Relaxed structures from a DFT study of Ba on Ti's site in TiO2 (I41/amd)

They can include metastable forms and reference structures, such as a clean host or a free molecule. Learned potentials proposed many of the starting structures, and made any amorphous part.

A periodic cell (BaO48Ti23, charge -2), relaxed in r2SCAN:
72
Lattice="0 0 9.58 -7.5551 7.5551 0 -9.4438 -1.8888 4.79" pbc="T T T"
Ti -7.517 6.681 1.069
Ti -3.709 2.86 1.322
O -9.419 6.601 1.523
O -5.671 2.84 1.617
O -7.503 6.868 3.108
O -7.628 2.794 3.164
O -11.302 6.549 3.167
O -3.855 2.872 3.29
Ti -9.54 3.015 3.347
Ti -9.376 6.666 3.481
Ti -5.637 -0.99 3.587
Ti -5.69 2.773 3.576
O -9.126 4.877 3.805
O -5.687 0.895 4.025
O -1.996 0.961 4.02
O -13.314 4.674 3.985
O -5.803 4.684 4.007
O -10.145 3.296 5.158
O -9.453 -0.982 5.405
O -5.483 -1.008 5.498
O -9.473 6.646 5.507
O -5.851 2.717 5.598
O -13.197 2.839 5.598
Ti -9.537 4.833 5.914
Ti -5.563 0.854 6.043
Ti -1.889 0.946 6
Ba -8.977 1.44 5.998
Ti -5.782 4.62 5.985
Ti -13.231 4.701 5.988
O -7.672 4.518 6.364
O -15.096 4.742 6.375
O -3.753 0.909 6.479
O -11.395 4.951 6.483
O -11.375 0.903 6.575
O -7.118 0.3 6.793
O -9.489 4.664 7.94
O -1.868 0.865 7.961
O -13.263 4.598 7.985
O -5.711 4.602 7.958
O -5.523 1.21 8.206
O -9.346 0.811 8.429
Ti -11.175 0.899 8.427
Ti -15.13 4.68 8.399
Ti -11.36 4.739 8.388
Ti -7.612 4.709 8.399
Ti -3.74 0.994 8.491
Ti -7.393 0.829 8.617
O -11.335 2.832 8.744
O -7.545 6.537 8.68
O -7.59 2.759 8.815
O -11.35 6.631 8.814
O -3.548 2.878 8.861
O -7.33 -1.055 8.96
O -15.22 4.615 10.433
O -11.43 4.728 10.351
O -7.518 4.712 10.351
O -11.371 0.937 10.452
O -7.471 0.886 10.543
O -3.77 0.956 10.456
Ti -11.46 2.816 10.686
Ti -7.552 2.826 10.765
Ti -11.339 6.599 10.78
Ti -7.567 -1.056 10.876
O -9.492 2.95 11.016
O -9.445 -0.987 11.105
O -13.33 2.715 11.115
O -5.65 -1.012 11.204
O -11.443 3.025 12.588
O -7.552 -0.97 12.809
Ti -9.479 -0.761 13.137
O -9.552 1.055 13.137
Ti -13.259 2.798 13.15

A periodic cell (BaO48Ti23), relaxed in r2SCAN:
72
Lattice="0 0 9.58 -7.5551 7.5551 0 -9.4438 -1.8888 4.79" pbc="T T T"
Ti -3.937 2.883 1.204
Ti -7.509 6.449 1.172
O -5.705 2.814 1.623
O -9.338 6.811 1.581
O -7.558 2.87 3.173
O -11.286 6.645 3.168
O -7.527 6.647 3.167
O -3.852 2.795 3.258
Ti -5.622 -0.925 3.578
O -9.361 0.839 3.618
Ti -9.405 2.692 3.599
Ti -9.401 6.599 3.627
Ti -5.698 2.812 3.668
O -9.43 4.756 3.938
O -5.745 0.926 4.033
O -1.932 0.995 4.031
O -13.152 4.749 3.998
O -5.674 4.715 4.009
O -8.891 -1.172 5.288
O -9.442 2.821 5.462
O -5.69 -0.946 5.587
O -5.67 2.825 5.62
O -13.345 2.864 5.555
O -9.469 6.594 5.574
Ti -9.471 4.627 5.904
Ba -10.008 0.381 5.978
Ti -1.934 0.893 5.995
Ti -13.209 4.739 5.99
Ti -5.658 4.734 5.989
Ti -5.753 0.923 6.067
O -3.791 0.924 6.409
O -15.082 4.601 6.416
O -11.332 4.689 6.39
O -7.564 4.726 6.354
O -7.564 0.931 6.505
O -11.568 1.479 6.699
O -9.465 4.638 7.944
O -1.839 0.908 7.96
O -5.642 0.969 8.042
O -5.676 4.715 7.961
O -13.198 4.781 7.975
O -9.549 1.01 8.347
Ti -7.58 4.671 8.302
Ti -7.687 0.968 8.363
Ti -3.793 0.98 8.355
Ti -15.084 4.707 8.379
Ti -11.316 4.76 8.396
O -7.523 -0.943 8.738
Ti -11.425 1.022 8.692
O -7.604 6.534 8.722
O -7.523 2.826 8.793
O -3.743 2.865 8.807
O -11.294 6.655 8.806
O -11.467 2.928 8.931
O -15.037 4.716 10.345
O -7.574 4.678 10.348
O -7.55 0.934 10.414
O -3.589 1.047 10.391
O -11.226 4.819 10.43
O -11.408 0.98 10.553
Ti -7.416 -0.938 10.68
Ti -7.606 2.777 10.773
Ti -11.239 6.699 10.778
Ti -11.327 2.963 10.874
O -9.404 -1.027 11.011
O -5.569 -0.823 11.13
O -9.446 2.855 11.141
O -13.224 2.913 11.205
O -7.46 -1.096 12.626
O -11.331 2.849 12.817
Ti -9.356 -1.06 12.87
Ti -13.23 2.868 13.175

A periodic cell (BaO48Ti23, charge -1, atomic moments summing to 0.9 μB), relaxed in r2SCAN:
72
Lattice="0 0 9.58 -7.5551 7.5551 0 -9.4438 -1.8888 4.79" pbc="T T T"
Ti -7.525 6.697 1.088
Ti -3.684 2.864 1.302
O -9.425 6.613 1.54
O -5.655 2.85 1.616
O -7.517 6.77 3.134
O -7.616 2.839 3.16
O -11.313 6.589 3.17
O -3.826 2.842 3.272
Ti -9.534 2.97 3.304
Ti -9.396 6.672 3.492
Ti -5.644 -0.975 3.593
O -9.533 1.058 3.59
Ti -5.661 2.781 3.565
O -9.281 4.842 3.853
O -5.693 0.909 4.023
O -1.953 0.963 4.009
O -13.301 4.689 3.99
O -5.748 4.678 4.016
O -10.102 3.208 5.205
O -9.448 -0.954 5.44
O -5.496 -0.991 5.52
O -9.441 6.648 5.525
O -5.867 2.715 5.606
O -13.194 2.841 5.591
Ti -9.517 4.858 5.943
Ti -5.532 0.874 6.036
Ti -1.863 0.974 5.989
Ba -8.906 1.49 5.996
Ti -5.77 4.624 5.985
Ti -13.235 4.707 5.986
O -7.67 4.513 6.365
O -15.101 4.758 6.384
O -11.336 0.946 6.537
O -3.737 0.927 6.451
O -11.38 4.918 6.456
O -7.184 0.299 6.768
O -9.482 4.678 7.949
O -1.871 0.888 7.964
O -13.254 4.623 7.98
O -5.715 4.643 7.957
O -5.544 1.12 8.124
O -9.333 0.843 8.395
Ti -11.169 0.915 8.392
Ti -15.126 4.68 8.4
Ti -11.362 4.742 8.384
Ti -7.604 4.728 8.408
Ti -3.719 0.983 8.483
Ti -7.415 0.85 8.666
O -11.34 2.837 8.738
O -7.557 6.566 8.703
O -7.552 2.774 8.81
O -3.616 2.871 8.843
O -11.346 6.63 8.809
O -7.366 -1.048 8.955
O -11.359 0.944 10.43
O -3.766 0.958 10.435
O -15.222 4.618 10.435
O -11.418 4.729 10.351
O -7.521 4.724 10.354
O -7.462 0.897 10.55
Ti -11.463 2.821 10.678
Ti -7.524 2.858 10.771
Ti -11.345 6.599 10.782
Ti -7.568 -1.071 10.881
O -9.484 2.928 11.002
O -9.44 -0.968 11.124
O -13.325 2.711 11.119
O -5.655 -1.013 11.206
O -11.439 3.01 12.599
O -7.554 -0.964 12.82
Ti -9.473 -0.777 13.164
Ti -13.264 2.812 13.152

A periodic cell (BaO48Ti23), relaxed in r2SCAN:
72
Lattice="0 0 9.58 -7.5551 7.5551 0 -9.4438 -1.8888 4.79" pbc="T T T"
Ti -7.554 6.688 1.095
Ti -3.654 2.898 1.26
O -9.443 6.64 1.524
O -5.682 2.882 1.554
O -11.331 6.532 3.14
O -7.547 6.759 3.129
O -7.623 2.854 3.199
O -3.799 2.917 3.198
Ti -5.684 2.86 3.436
Ti -5.662 -1.031 3.494
Ti -9.629 2.932 3.452
Ti -9.415 6.653 3.509
O -9.513 1.02 3.619
O -5.535 0.928 3.806
O -9.324 4.828 3.855
O -1.993 0.987 3.971
O -13.298 4.691 3.957
O -5.741 4.708 3.978
O -9.928 3.081 5.339
O -9.384 -0.971 5.438
O -5.77 -0.912 5.447
O -5.831 2.705 5.503
O -9.466 6.658 5.496
O -13.22 2.865 5.565
Ti -5.28 0.91 5.678
Ti -1.806 0.966 5.915
Ba -8.482 1.288 5.939
Ti -9.533 4.782 5.891
Ti -5.76 4.602 5.957
Ti -13.263 4.728 5.954
O -11.299 0.96 6.441
O -7.654 4.526 6.353
O -15.124 4.743 6.385
O -11.419 4.957 6.376
O -3.71 0.961 6.463
O -6.368 0.694 7.295
O -5.735 4.624 7.936
O -9.51 4.712 7.915
O -1.866 0.884 7.958
O -13.271 4.692 7.953
O -9.371 0.855 8.312
Ti -11.23 0.954 8.284
Ti -11.374 4.75 8.338
Ti -15.14 4.704 8.37
Ti -7.64 4.732 8.366
Ti -3.617 0.971 8.531
O -5.631 1.134 8.48
O -11.352 2.851 8.721
O -7.582 6.561 8.697
O -3.637 2.869 8.801
O -11.351 6.638 8.777
O -7.498 -1.008 8.94
Ti -7.629 0.919 8.896
O -7.653 2.814 8.864
O -11.423 4.733 10.312
O -11.333 0.954 10.392
O -3.747 0.967 10.416
O -15.191 4.601 10.424
O -7.553 4.758 10.361
O -7.595 0.923 10.682
Ti -11.427 2.802 10.671
Ti -7.618 2.962 10.848
Ti -11.325 6.561 10.757
Ti -7.569 -1.138 10.864
O -9.448 -1.009 11.12
O -5.674 -1.002 11.136
O -13.323 2.699 11.112
O -9.523 2.956 11.071
O -11.456 2.995 12.63
O -7.562 -0.975 12.791
Ti -13.302 2.794 13.124
Ti -9.468 -0.807 13.161

A periodic cell (BaO48Ti23, charge -1, atomic moments summing to 0.9 μB), relaxed in r2SCAN:
72
Lattice="0 0 9.58 -7.5551 7.5551 0 -9.4438 -1.8888 4.79" pbc="T T T"
Ti -7.532 6.666 1.068
Ti -3.639 2.903 1.288
O -9.419 6.588 1.52
O -5.651 2.877 1.553
O -11.317 6.543 3.137
O -7.525 6.805 3.1
O -7.614 2.856 3.172
O -3.804 2.904 3.219
Ti -9.579 2.957 3.399
Ti -5.649 -1.02 3.495
Ti -5.663 2.853 3.462
Ti -9.393 6.666 3.486
O -5.637 0.921 3.842
O -9.245 4.855 3.829
O -13.307 4.682 3.939
O -5.752 4.729 3.944
O -1.999 0.981 3.982
O -9.994 3.147 5.256
O -9.454 -1.001 5.383
O -5.607 -0.964 5.432
O -5.745 2.763 5.471
O -9.502 6.657 5.494
O -13.199 2.863 5.564
Ti -5.375 0.905 5.746
Ti -1.853 0.956 5.95
Ba -8.722 1.277 5.945
Ti -5.742 4.627 5.935
Ti -13.232 4.724 5.946
Ti -9.515 4.796 5.872
O -7.637 4.537 6.326
O -15.102 4.777 6.356
O -11.393 4.935 6.396
O -11.292 0.98 6.493
O -3.771 0.981 6.524
O -6.65 0.753 7.033
O -1.85 0.859 7.926
O -5.708 4.594 7.917
O -13.247 4.694 7.944
O -9.479 4.668 7.893
Ti -11.171 0.938 8.346
Ti -11.344 4.748 8.337
Ti -7.608 4.716 8.348
O -9.348 0.851 8.368
Ti -15.124 4.72 8.351
Ti -3.64 0.987 8.56
O -5.526 1.051 8.738
O -11.339 2.851 8.726
O -7.55 6.538 8.661
Ti -7.48 0.913 8.79
O -7.615 2.808 8.847
O -3.558 2.88 8.816
O -11.255 6.62 8.794
O -7.47 -1.007 8.909
O -11.423 4.727 10.316
O -7.513 4.744 10.341
O -11.356 0.946 10.411
O -15.168 4.625 10.397
O -3.669 0.967 10.465
O -7.528 0.921 10.63
Ti -11.419 2.813 10.667
Ti -7.563 -1.093 10.837
Ti -7.571 2.922 10.817
Ti -11.31 6.558 10.755
O -9.496 2.958 11.033
O -9.452 -1.005 11.071
O -5.652 -0.995 11.126
O -13.304 2.734 11.104
O -11.432 3.024 12.604
O -7.555 -0.992 12.765
Ti -9.468 -0.811 13.108
O -9.521 1.024 13.123
Ti -13.271 2.8 13.113

A periodic cell (BaO96Ti47, charge -2), relaxed in r2SCAN:
144
Lattice="0 -7.5551 9.58 0 7.5551 9.58 -11.3326 -7.5551 0" pbc="T T T"
O -3.759 -2.814 0.794
Ti -11.305 -8.351 1.107
Ti -7.411 -4.814 1.279
O -1.877 -0.894 1.564
O -5.584 -4.691 1.681
O -8.983 -5.411 1.968
O -3.782 -0.883 3.148
O -11.311 -8.423 3.172
O -3.7 -4.755 3.196
O -7.384 -4.49 3.37
Ti -1.863 -0.91 3.535
Ti -9.444 -8.532 3.597
O -11.212 -4.819 3.607
Ti -5.585 -4.71 3.683
Ti -9.261 -4.843 3.789
O -1.902 -2.809 3.912
O -5.647 -6.626 4.031
O -5.498 -2.797 4.033
O -1.93 0.945 4.01
O -9.287 -6.697 4.156
O -1.945 -0.929 5.523
O -9.445 -8.557 5.635
O -5.7 -4.723 5.638
O -1.898 -4.706 5.558
O -5.714 -0.929 5.574
O -9.283 -4.759 5.715
O -1.965 2.826 5.656
Ti -1.978 -2.815 5.877
Ti -9.472 -10.435 5.988
Ti -5.664 -6.626 6.014
Ti -9.462 -2.855 5.994
Ti -5.692 -2.799 5.986
Ti -1.933 0.941 5.988
Ti -9.416 -6.695 6.084
O -0.053 -2.735 6.248
O -11.33 -6.573 6.36
O -3.796 -6.588 6.402
O -3.833 -2.857 6.361
O -7.566 -2.79 6.401
O -3.806 0.908 6.396
O -0.018 4.706 6.375
O -7.525 -6.731 6.458
O -1.986 -2.633 7.808
O -5.689 0.978 7.946
O -9.504 -10.402 7.977
O -5.657 -6.582 8.018
O -1.919 -6.631 7.96
O -9.402 -6.457 8.017
O -9.452 -2.857 7.966
O -5.675 -2.789 7.991
O -1.913 0.939 7.974
O -1.919 4.783 7.973
Ti -0.137 -2.604 8.18
Ti -0.01 1.062 8.319
Ti -7.619 -10.437 8.405
Ti -7.542 -6.618 8.433
Ti -3.777 -6.563 8.41
Ti -0.049 -6.391 8.357
O -0.117 -4.568 8.384
Ti -7.582 -2.838 8.382
Ti -3.807 -2.817 8.393
Ti -7.578 0.926 8.37
Ti -3.811 0.962 8.384
Ti -0.027 4.828 8.362
O -11.091 -8.312 8.606
O -11.304 -0.911 8.721
O -7.583 -8.538 8.819
O -3.818 -8.475 8.792
O -7.496 -4.723 8.809
O -3.721 -4.678 8.802
O -7.643 -0.956 8.768
O -3.823 -0.917 8.819
O -3.758 2.852 8.784
O -0.026 2.927 8.767
O -0.717 -2.338 10
O -0.011 -6.576 10.227
O -7.224 0.875 10.296
O -0.03 1.052 10.307
O -7.706 -10.469 10.424
O -7.58 -6.638 10.412
O -3.79 -6.579 10.385
O -11.315 -2.757 10.362
O -7.553 -2.828 10.37
O -3.69 -2.799 10.385
O -3.878 0.981 10.358
Ti -11.302 -4.601 10.735
Ti -0.098 -0.771 10.699
Ba -10.812 -11.723 10.789
Ti -7.606 -8.551 10.785
Ti -3.778 -8.47 10.77
Ti -7.51 -4.721 10.79
Ti -7.532 -0.945 10.781
Ti -3.788 -0.91 10.796
Ti -3.722 2.851 10.781
Ti -3.676 -4.685 10.868
O -9.525 -8.611 11.137
O -5.697 -8.551 11.168
O -9.432 -4.697 11.157
O -5.652 -4.689 11.196
O -5.646 -1.022 11.233
O -9.416 -0.858 11.18
O -1.862 2.856 11.162
O -1.899 -4.734 11.333
O -1.969 -0.605 11.272
O -11.311 -4.698 12.741
O -0.029 -1.017 12.702
O -7.589 -8.552 12.754
O -7.565 -4.747 12.76
O -3.801 -4.688 12.834
O -7.55 -0.957 12.759
O -3.793 -1.019 12.819
Ti -5.669 -8.499 13.146
Ti -9.427 -4.76 13.145
Ti -9.492 -8.553 13.158
Ti -5.62 -4.725 13.171
Ti -1.709 -4.749 13.201
Ti -5.668 -0.971 13.211
Ti -1.909 -0.951 13.192
Ti -1.842 2.822 13.167
O -9.473 -6.649 13.537
O -9.46 -10.438 13.576
O -5.691 -6.619 13.561
O -9.428 -2.844 13.572
O -5.735 -2.844 13.623
O -1.848 -2.836 13.597
O -1.845 0.941 13.595
O -9.469 -8.523 15.139
O -9.483 -4.753 15.131
O -5.673 -4.735 15.176
O -5.669 -0.966 15.202
O -1.955 -0.947 15.176
Ti -9.487 -6.636 15.562
Ti -5.701 -6.61 15.557
Ti -5.698 -2.856 15.599
Ti -1.922 -2.86 15.567
Ti -1.903 0.928 15.561
O -0.027 0.907 15.906
O -7.58 -6.629 15.956
O -7.589 -2.895 16.007
O -3.818 -2.837 15.992
O -9.462 -6.553 17.528
O -5.711 -2.861 17.6
Ti -3.802 -2.809 17.973
O -7.628 -4.751 18.437

A periodic cell (BaO96Ti47), relaxed in r2SCAN:
144
Lattice="0 -7.5551 9.58 0 7.5551 9.58 -11.3326 -7.5551 0" pbc="T T T"
O -3.736 -2.835 0.799
Ti -7.108 -4.741 0.93
O -1.877 -0.949 1.598
O -5.532 -4.709 1.715
O -8.198 -4.942 2.544
O -11.312 -8.462 3.19
O -3.661 -4.737 3.216
O -3.769 -0.899 3.172
O -11.206 -4.754 3.492
Ti -9.447 -8.515 3.613
Ti -1.859 -0.909 3.58
Ti -5.429 -4.726 3.758
O -7.469 -4.61 3.751
O -5.602 -6.615 4.021
O -5.541 -2.815 4.03
O -1.873 -2.819 3.969
O -1.871 0.959 4
Ti -9.491 -4.756 4.114
O -9.406 -6.655 4.169
O -9.44 -8.559 5.65
O -5.64 -4.721 5.638
O -1.892 -4.72 5.577
O -5.709 -0.929 5.582
O -1.954 -0.924 5.556
O -1.914 2.834 5.619
O -9.47 -4.729 5.915
Ti -1.953 -2.8 5.925
Ti -9.519 -10.441 6.01
Ti -5.685 -6.655 6.02
Ti -5.684 -2.778 6.002
Ti -1.92 0.977 5.98
Ti -9.458 -6.763 6.136
Ti -9.466 -2.722 6.104
O -0.053 -2.766 6.313
O -3.814 -6.607 6.395
O -7.56 -2.827 6.424
O -3.819 -2.832 6.387
O -3.802 0.94 6.392
O -0.023 0.91 6.413
O -0.026 4.766 6.404
O -7.556 -6.642 6.451
O -1.949 -6.675 7.943
O -1.968 -2.721 7.911
O -9.49 -10.436 8
O -5.676 -6.615 8.01
O -9.447 -2.795 8.034
O -5.678 -2.827 8
O -5.688 0.921 7.958
O -1.929 0.99 7.985
O -1.927 4.684 7.977
O -9.438 -6.632 8.061
Ti -7.607 -10.353 8.301
Ti -0.111 -6.539 8.349
Ti -0.153 -2.79 8.321
Ti -7.604 0.869 8.292
Ti -7.562 -6.611 8.433
Ti -3.804 -6.592 8.41
O -0.102 -4.695 8.428
Ti -7.565 -2.858 8.408
Ti -3.817 -2.838 8.406
Ti -3.812 0.94 8.379
Ti -0.056 0.968 8.384
Ti -0.055 4.75 8.391
O -11.311 -8.425 8.703
O -0.036 6.575 8.73
O -7.561 -8.521 8.811
O -3.803 -8.498 8.8
O -11.304 -4.705 8.787
O -7.538 -4.734 8.823
O -3.735 -4.712 8.796
O -7.563 -0.961 8.781
O -3.818 -0.931 8.803
O -3.836 2.84 8.808
O -0.023 -6.688 10.24
O -0.266 -2.672 10.215
O -7.628 -10.483 10.346
O -7.59 0.973 10.28
O -11.31 -6.586 10.367
O -7.548 -6.644 10.422
O -3.773 -6.606 10.383
O -11.306 -2.829 10.37
O -7.538 -2.821 10.398
O -3.744 -2.82 10.382
O -3.779 0.964 10.374
Ba -10.272 -12.123 10.671
Ti -11.24 -4.699 10.744
Ti -11.327 -0.907 10.721
Ti -0.025 -0.92 10.733
Ti -7.558 -8.527 10.794
Ti -3.755 -8.492 10.782
Ti -7.47 -4.723 10.814
Ti -3.628 -4.709 10.825
Ti -7.555 -0.937 10.785
Ti -3.768 -0.927 10.781
Ti -3.604 2.842 10.76
O -9.455 -8.623 11.181
O -5.673 -8.576 11.178
O -9.395 -4.72 11.193
O -5.629 -4.715 11.192
O -1.844 -4.738 11.243
O -9.431 -0.896 11.203
O -5.673 -0.893 11.187
O -1.906 -0.835 11.2
O -1.812 2.83 11.176
O -11.326 -8.519 12.755
O -7.557 -8.542 12.764
O -11.275 -4.714 12.77
O -7.524 -4.728 12.78
O -3.749 -4.705 12.802
O -3.781 -0.984 12.77
O -7.552 -0.911 12.766
Ti -1.745 -4.723 13.093
Ti -9.46 -8.522 13.177
Ti -5.647 -8.494 13.16
Ti -9.383 -4.737 13.163
Ti -5.585 -4.719 13.159
Ti -5.658 -0.953 13.173
Ti -1.882 -0.964 13.168
Ti -1.765 2.825 13.221
O -9.431 -6.627 13.567
O -5.657 -6.613 13.569
O -9.421 -2.834 13.592
O -5.675 -2.829 13.582
O -1.844 -2.842 13.574
O -1.856 0.932 13.571
O -9.447 -10.389 13.683
O -1.967 -0.96 15.148
O -9.442 -8.475 15.185
O -9.485 -4.736 15.164
O -5.675 -4.721 15.166
O -5.701 -0.953 15.17
Ti -1.933 0.903 15.542
Ti -9.515 -6.595 15.571
Ti -5.684 -6.592 15.558
Ti -1.913 -2.87 15.557
Ti -5.676 -2.848 15.57
O -7.584 -6.622 15.934
O -0.043 0.876 15.906
O -7.586 -2.846 15.961
O -3.804 -2.832 15.973
O -9.477 -6.574 17.548
O -5.686 -2.804 17.554
Ti -3.804 -2.813 17.962
O -7.461 -4.733 18.237

A periodic cell (BaO96Ti47, charge -1, atomic moments summing to 0.9 μB), relaxed in r2SCAN:
144
Lattice="0 -7.5551 9.58 0 7.5551 9.58 -11.3326 -7.5551 0" pbc="T T T"
O -3.78 -2.83 0.813
Ti -7.216 -4.749 1.023
Ti -11.321 -8.438 1.136
O -1.88 -0.941 1.59
O -5.605 -4.679 1.803
O -8.482 -4.884 2.297
O -11.315 -8.451 3.179
O -3.672 -4.742 3.226
O -3.774 -0.897 3.174
Ti -9.445 -8.502 3.607
O -11.204 -4.765 3.577
Ti -1.863 -0.905 3.57
Ti -5.48 -4.721 3.812
Ti -9.35 -4.762 4.026
O -1.881 -2.813 3.957
O -1.896 0.955 4.01
O -5.542 -6.637 4.064
O -7.39 -4.691 4.064
O -5.522 -2.803 4.053
O -9.419 -6.662 4.157
O -1.945 -0.921 5.55
O -9.427 -8.547 5.647
O -1.915 -4.712 5.579
O -5.719 -0.918 5.588
O -1.938 2.834 5.641
O -5.571 -4.72 5.713
O -9.407 -4.726 5.874
Ti -1.958 -2.803 5.915
Ti -9.495 -10.424 5.995
Ti -5.663 -6.672 6.044
Ti -5.677 -2.765 6.025
Ti -1.925 0.965 5.988
Ti -9.449 -6.723 6.115
Ti -9.469 -2.763 6.081
O -0.053 -2.751 6.276
O -7.541 -6.658 6.449
O -3.797 -6.632 6.42
O -7.556 -2.809 6.431
O -3.818 -2.799 6.391
O -3.804 0.928 6.402
O -0.021 0.936 6.4
O -0.028 4.755 6.4
O -1.968 -2.676 7.879
O -9.497 -10.396 7.978
O -1.931 -6.666 7.953
O -9.431 -6.55 8.041
O -5.662 -6.606 8.033
O -9.451 -2.818 8.023
O -5.669 -2.801 8.018
O -5.692 0.952 7.954
O -1.929 0.983 7.991
O -1.933 4.715 7.986
Ti -7.608 -10.362 8.328
Ti -0.082 -6.5 8.338
Ti -0.141 -2.723 8.257
Ti -7.596 0.888 8.313
Ti -7.557 -6.601 8.426
Ti -3.783 -6.577 8.425
O -0.1 -4.656 8.377
Ti -7.574 -2.848 8.404
Ti -3.806 -2.825 8.414
Ti -3.813 0.959 8.393
Ti -0.04 1.013 8.364
Ti -0.052 4.777 8.379
O -11.223 -8.377 8.665
O -0.01 6.59 8.722
O -7.586 -8.501 8.788
O -3.808 -8.492 8.811
O -11.33 -4.675 8.785
O -7.518 -4.72 8.818
O -3.716 -4.694 8.804
O -7.596 -0.962 8.773
O -3.814 -0.914 8.822
O -3.83 2.848 8.821
O -0.463 -2.555 10.132
O -0.04 -6.671 10.222
O -7.557 -10.422 10.321
O -11.327 -6.554 10.35
O -7.411 0.921 10.278
O -7.565 -6.633 10.414
O -3.76 -6.589 10.398
O -11.315 -2.804 10.372
O -7.544 -2.82 10.398
O -3.707 -2.809 10.391
O -3.855 0.983 10.389
Ba -10.562 -12.007 10.73
Ti -11.27 -4.664 10.747
Ti -0.042 -0.869 10.711
Ti -7.57 -8.529 10.78
Ti -3.764 -8.482 10.785
Ti -7.489 -4.721 10.805
Ti -7.539 -0.939 10.786
Ti -3.768 -0.917 10.796
Ti -3.674 2.848 10.809
Ti -3.633 -4.696 10.86
O -9.477 -8.646 11.159
O -5.678 -8.528 11.182
O -9.413 -4.704 11.178
O -5.635 -4.705 11.192
O -5.659 -0.952 11.214
O -9.422 -0.865 11.196
O -1.923 -0.73 11.22
O -1.85 2.842 11.173
O -1.847 -4.731 11.291
O -0.002 -0.981 12.733
O -7.569 -8.549 12.755
O -11.292 -4.705 12.757
O -7.539 -4.731 12.773
O -3.764 -4.695 12.816
O -3.775 -1.006 12.79
O -7.546 -0.899 12.774
Ti -9.47 -8.527 13.172
Ti -5.658 -8.495 13.159
Ti -9.4 -4.734 13.159
Ti -5.594 -4.72 13.157
Ti -1.706 -4.728 13.151
Ti -5.654 -0.956 13.192
Ti -1.882 -0.955 13.177
Ti -1.8 2.83 13.204
O -9.445 -6.631 13.551
O -5.668 -6.614 13.566
O -9.424 -2.827 13.578
O -5.693 -2.834 13.596
O -1.846 -2.834 13.591
O -1.849 0.939 13.584
O -9.456 -10.388 13.674
O -9.486 -4.735 15.148
O -9.442 -8.483 15.176
O -5.665 -4.727 15.167
O -5.7 -0.969 15.198
O -1.957 -0.953 15.158
Ti -1.918 0.913 15.55
Ti -9.497 -6.608 15.562
Ti -5.686 -6.592 15.56
Ti -5.685 -2.859 15.577
Ti -1.925 -2.862 15.561
O -7.58 -6.609 15.936
O -0.037 0.889 15.895
O -7.585 -2.871 15.961
O -3.809 -2.829 15.986
O -9.473 -6.593 17.532
O -5.699 -2.829 17.564
Ti -3.806 -2.816 17.975
O -7.589 -4.734 18.297

A periodic cell (BaO48Ti23, charge -2), relaxed in r2SCAN:
72
Lattice="0 0 9.58 -7.5551 7.5551 0 -9.4438 -1.8888 4.79" pbc="T T T"
Ti -7.524 6.649 1.06
Ti -3.64 2.878 1.321
O -9.398 6.521 1.529
O -5.65 2.858 1.561
O -7.616 2.85 3.147
O -11.309 6.538 3.138
O -7.514 6.842 3.098
O -3.822 2.899 3.255
Ti -9.558 2.963 3.379
Ti -5.653 -1.025 3.49
Ti -5.664 2.846 3.479
Ti -9.383 6.669 3.487
O -5.68 0.912 3.842
O -9.194 4.866 3.835
O -13.324 4.67 3.932
O -5.769 4.737 3.938
O -2.006 0.973 3.995
O -10.024 3.185 5.217
O -9.499 -1.019 5.368
O -5.523 -0.99 5.41
O -5.749 2.775 5.478
O -9.524 6.656 5.501
O -13.202 2.862 5.574
Ti -5.433 0.895 5.756
Ti -5.74 4.643 5.927
Ti -13.219 4.716 5.946
Ti -9.516 4.806 5.875
Ti -1.896 0.956 5.985
Ba -8.861 1.288 5.957
O -7.634 4.553 6.325
O -15.093 4.791 6.349
O -11.384 4.924 6.418
O -3.808 0.99 6.54
O -11.31 1.016 6.558
O -6.797 0.647 6.863
O -1.857 0.847 7.921
O -5.698 4.581 7.913
O -13.244 4.679 7.946
O -9.475 4.665 7.901
Ti -7.599 4.703 8.347
O -9.332 0.844 8.401
Ti -11.123 0.926 8.411
Ti -15.119 4.729 8.355
Ti -11.342 4.757 8.357
Ti -3.735 1.006 8.578
Ti -7.313 0.906 8.687
O -11.336 2.857 8.74
O -7.529 6.528 8.653
O -5.481 1.119 8.797
O -7.602 2.793 8.809
O -3.512 2.892 8.848
O -11.27 6.628 8.805
O -7.42 -1 8.895
O -11.434 4.735 10.326
O -7.486 4.725 10.327
O -11.361 0.948 10.442
O -15.165 4.641 10.388
O -3.553 0.962 10.53
O -7.545 0.919 10.588
Ti -11.426 2.833 10.671
Ti -7.581 -1.038 10.823
Ti -7.57 2.872 10.785
Ti -11.299 6.595 10.763
O -9.494 2.973 11.017
O -9.464 -1.013 11.058
O -5.647 -0.972 11.125
O -13.304 2.744 11.103
O -11.427 3.042 12.6
O -7.559 -0.997 12.755
Ti -9.492 -0.817 13.09
O -9.525 1.027 13.104
Ti -13.261 2.79 13.124
